Computed properties of CsAg2ScP2O8 (P-3m1)

CsAg2ScP2O8 was built from CsK2ScP2O8 (P-3m1) by replacing K by Ag.

The geometry is from HSE06 (420 eV cutoff) under symmetry constraints. Values from r2SCAN, the machine-learned potential SevenNet-l3i5 and r2SCAN+D3(BJ)-ATM follow a separate relaxation.

Computing times, on virtual CPUs of a shared Intel Xeon server
Method | k-points | One run
HSE06 | 3×3×2 | 3.3 min on 1 CPU
r2SCAN | 6×6×4 | 89 s on 1 CPU
r2SCAN+D3(BJ)-ATM | 6×6×4 | 60 s on 1 CPU
HSE12 | 3×3×2 | 1.9 min on 1 CPU
SevenNet-l3i5 | n/a | 1.5 s on 1 CPU
One run is the wall time to compute the 14-atom cell from scratch, at fixed geometry with those k-points, plus any analysis of its bands, orbitals and charges, which differs between methods. Semilocal runs correct the energies, forces and stresses of HSE06 and HSE12 for a coarse k-mesh, and a single run's time leaves them out.

A machine-learned potential finds that this structure, once disturbed, distorts and gains at least 34 meV per atom. The formation energy's elemental references include orthorhombic P. The HSE06 k-mesh is coarse, which can put its gap about 0.05 eV off.

Property | HSE06 | r2SCAN | SevenNet-l3i5 | r2SCAN+D3(BJ)-ATM
Band gap (eV) | 4.11 | 2.94 | n/a | 2.97
Formation energy (eV/atom) | −2.165 | −2.252 | −2.042 | −2.274
Volume per atom (Å³) | 13.97 | 13.75 | 14.47 | 13.61
Bulk modulus (GPa) | n/a | n/a | 72 | n/a
Harmonic-mean electron mass (m_e) | n/a | 0.475 | n/a | 0.474
Harmonic-mean hole mass (m_e) | n/a | n/a | n/a | 4.07

In HSE06 the gap is indirect.

At 0 K, HSE06 finds it unstable, with imaginary vibration at the zone centre (down to 167i cm⁻¹).

Trigonal, P-3m1 (No. 164), with a = 5.447 Å, c = 7.614 Å
O 2d (2/3, 1/3, 0.070), 6i (0.3595, 0.1797, 0.339)
P 2d (2/3, 1/3, 0.269)
Ag 2d (1/3, 2/3, 0.237)
Sc 1b (0, 0, 1/2)
Cs 1a (0, 0, 0)